Orthorhombic FeZnSn8 from first principles

This crystal was derived from NiZnSn8 (C222; itself made from AuSn4 by substitution) by replacing Ni by Fe.

Method
Our DFT code relaxed the cell in PBE, with our DFT code's soft PAW datasets, plane waves to 420 eV, Gaussian smearing of 0.1 eV. A copy was also relaxed with the machine-learned potential PET-OMat-S.

Computing times, on virtual CPUs of a shared Intel Xeon (Granite Rapids) server
Method | k-points | One run
PBE (our DFT code) | 6×6×5 | 2.7 min on 4 CPUs
PET-OMat-S | n/a | under 1 s on 1 CPU
One run is the wall time to compute the 10-atom cell from scratch, at fixed geometry with those k-points, plus any analysis of its bands, orbitals and charges, which differs between methods.

Bulk FeZnSn8 was computed with parallel spins. At its relaxed geometry under PBE, the lower of two antiparallel starts ends within 15 meV per magnetic atom, so the true order is left open.

Structure
The crystal is orthorhombic (C222). Its primitive cell in JSON:
{"lattice_angstrom": [[5.7919, 0.0, 3.2624], [-5.7919, 0.0, 3.2624], [0.0, -6.4796, 0.0]], "species": ["Fe", "Zn", "Sn", "Sn", "Sn", "Sn", "Sn", "Sn", "Sn", "Sn"], "fractional": [[0.0, 0.0, 0.0], [0.5, 0.5, 0.5], [0.4377, 0.195, 0.8404], [0.5623, 0.805, 0.8404], [0.9769, 0.7194, 0.6856], [0.805, 0.5623, 0.1596], [0.7194, 0.9769, 0.3144], [0.195, 0.4377, 0.1596], [0.2806, 0.0231, 0.3144], [0.0231, 0.2806, 0.6856]]}

Properties
Formation energy (eV/atom): PBE gives 0.057, PET-OMat-S gives 0.034
Spin moment per atom (μB): PBE gives 0.08
Volume per atom (Å³): PBE gives 24.49, PET-OMat-S gives 24.15
Bulk modulus (GPa): PET-OMat-S gives 50

It has no band gap in PBE, and the states at the Fermi level are mainly Sn p and Fe d. Local-orbital PBE in the program CP2K has no result, as it failed a test of convergence.

Stability
At 0 K, PET-OMat-S finds no imaginary vibration in a supercell of 80 atoms. In PBE it is unstable against its elements.